Trigonal BaPb2Zr2TiO9 from first principles

BaPb2Zr2TiO9 was modelled from Pb3Zr2TiO9 (P3m1) by replacing 33.3% of the Pb by Ba in an ordered pattern.

The geometry is from PBE (VASP, 520 eV cutoff) under symmetry constraints. Single-point runs followed with the hybrid HSE06 (VASP). Values from the machine-learned potential MACE-MPA-0+D3(BJ) follow a separate relaxation.

Computing times, on virtual CPUs of a shared server
Method | k-points | One run
PBE (VASP) | 5×5×4 | 6.7 min on 1 CPU
r2SCAN (VASP) | 5×5×4 | 5.4 min on 4 CPUs
HSE06 (VASP) | 3×3×2 | 8.2 min on 6 CPUs
MACE-MPA-0+D3(BJ) | n/a | under 1 s on 1 CPU
One run is the wall time to compute the 15-atom cell from scratch, at fixed geometry with those k-points, plus any analysis of its bands, orbitals and charges, which differs between methods.

A machine-learned potential finds that this structure, once disturbed, distorts and gains at least 13 meV per atom. Spin-orbit coupling is left out of the properties listed below, though the crystal holds Pb.

The crystal is trigonal (P3m1). Its primitive cell in fractional coordinates:
a, b, c = 5.842, 5.842, 7.206 Å; α, β, γ = 90°, 90°, 120°
O 0.4975 0.9951 0.4881
O 0.8394 0.6789 0.8241
O 0.1749 0.3499 0.1697
O 0.4975 0.5025 0.4881
O 0.8394 0.1606 0.8241
O 0.1749 0.8251 0.1697
O 0.0049 0.5025 0.4881
O 0.3211 0.1606 0.8241
O 0.6501 0.8251 0.1697
Ti 0.3333 0.6667 0.3386
Zr 0.6667 0.3333 0.6773
Zr 0 0 0.0289
Ba 0.3333 0.6667 0.8511
Pb 0.6667 0.3333 0.2257
Pb 0 0 0.5482

Property | PBE | HSE06 | MACE-MPA-0+D3(BJ)
Band gap (eV) | 2.59 | 4.00 | n/a
Formation energy (eV/atom) | −2.700 | n/a | −2.857
Volume per atom (Å³) | 14.20 | n/a | 14.15
Harmonic-mean electron mass (m_e) | 0.992 | n/a | n/a

In PBE the gap is indirect; the valence edge is mainly O p; the conduction edge is mainly Ti d.

At 0 K, PBE finds it unstable, with imaginary vibration at the zone centre (down to 50i cm⁻¹).